Relaxed structures: La3Ag2NiSn3

In La3Ag2NiSn3, a fraction x of the Sn atoms was replaced by Ga. Every composition used one cell of 9 atoms with 3 of these sites, and the atoms and the lattice relaxed.

La3Ag2NiSn3 (P-62m), relaxed in BEEF-vdW (VASP):
{"group": "P-62m", "cell": {"a": 7.947, "c": 4.223}, "sites": [["Ag", "2d", "1/3", "2/3", 0.5], ["La", "3f", 0, 0.3911, 0], ["Ni", "1a", 0, 0, 0], ["Sn", "3g", 0, 0.7635, 0.5]]}

La3Ag2NiGaSn2 (Amm2), relaxed in PBEsol (our DFT code) (doubtful: the result may have an error that comes from the set-up or the analysis):
{"group": "Amm2", "cell": {"a": 4.154, "b": 13.262, "c": 7.542}, "sites": [["Ag", "4e", 0.5, 0.1649, 0.5014], ["Ga", "2b", 0.5, 0, 0.7681], ["La", "2a", 0, 0, 0.4118], ["La", "4d", 0, 0.1956, 0.7991], ["Ni", "2a", 0, 0, 0.9876], ["Sn", "4e", 0.5, 0.1166, 0.1157]]}

La3Ag2NiGaSn2 (Amm2), relaxed in BEEF-vdW (VASP) (doubtful: the result may have an error that comes from the set-up or the analysis):
{"group": "Amm2", "cell": {"a": 4.229, "b": 13.648, "c": 7.747}, "sites": [["Ag", "4e", 0.5, 0.1652, 0.5014], ["Ga", "2b", 0.5, 0, 0.7681], ["La", "2a", 0, 0, 0.4063], ["La", "4d", 0, 0.1935, 0.8022], ["Ni", "2a", 0, 0, 0.9874], ["Sn", "4e", 0.5, 0.1163, 0.1155]]}

La3Ag2NiGaSn2 (Amm2), relaxed in HSE06 (our DFT code) (doubtful: the result may have an error that comes from the set-up or the analysis):
{"group": "Amm2", "cell": {"a": 4.191, "b": 13.472, "c": 7.672}, "sites": [["Ag", "4e", 0.5, 0.1655, 0.5004], ["Ga", "2b", 0.5, 0, 0.7696], ["La", "2a", 0, 0, 0.4088], ["La", "4d", 0, 0.1948, 0.8], ["Ni", "2a", 0, 0, 0.9925], ["Sn", "4e", 0.5, 0.1153, 0.1142]]}

La3Ag2NiGa2Sn (Amm2), relaxed in BEEF-vdW (VASP) (doubtful: the result may have an error that comes from the set-up or the analysis):
{"group": "Amm2", "cell": {"a": 4.273, "b": 13.114, "c": 7.729}, "sites": [["Ag", "4e", 0.5, 0.1689, 0.4987], ["Ga", "4e", 0.5, 0.1119, 0.1143], ["La", "2a", 0, 0, 0.3843], ["La", "4d", 0, 0.2001, 0.8014], ["Ni", "2a", 0, 0, 0.0122], ["Sn", "2b", 0.5, 0, 0.7746]]}

La3Ag2NiGa2Sn (Amm2), relaxed in HSE06 (our DFT code) (doubtful: the result may have an error that comes from the set-up or the analysis):
{"group": "Amm2", "cell": {"a": 4.231, "b": 12.977, "c": 7.65}, "sites": [["Ag", "4e", 0.5, 0.1685, 0.5001], ["Ga", "4e", 0.5, 0.1109, 0.1137], ["La", "2a", 0, 0, 0.3854], ["La", "4d", 0, 0.2015, 0.801], ["Ni", "2a", 0, 0, 0.0089], ["Sn", "2b", 0.5, 0, 0.7761]]}

La3Ag2NiGa3 (P-62m), relaxed in PBEsol (our DFT code):
{"group": "P-62m", "cell": {"a": 7.259, "c": 4.235}, "sites": [["Ag", "2d", "1/3", "2/3", 0.5], ["Ga", "3g", 0, 0.7803, 0.5], ["La", "3f", 0, 0.3954, 0], ["Ni", "1a", 0, 0, 0]]}

La3Ag2NiGa3 (P-62m), relaxed in BEEF-vdW (VASP):
{"group": "P-62m", "cell": {"a": 7.505, "c": 4.304}, "sites": [["Ag", "2d", "1/3", "2/3", 0.5], ["Ga", "3g", 0, 0.7829, 0.5], ["La", "3f", 0, 0.3883, 0], ["Ni", "1a", 0, 0, 0]]}

La3Ag2NiGa3 (P-62m), relaxed in HSE06 (our DFT code):
{"group": "P-62m", "cell": {"a": 7.432, "c": 4.273}, "sites": [["Ag", "2d", "1/3", "2/3", 0.5], ["Ga", "3g", 0, 0.7854, 0.5], ["La", "3f", 0, 0.3878, 0], ["Ni", "1a", 0, 0, 0]]}
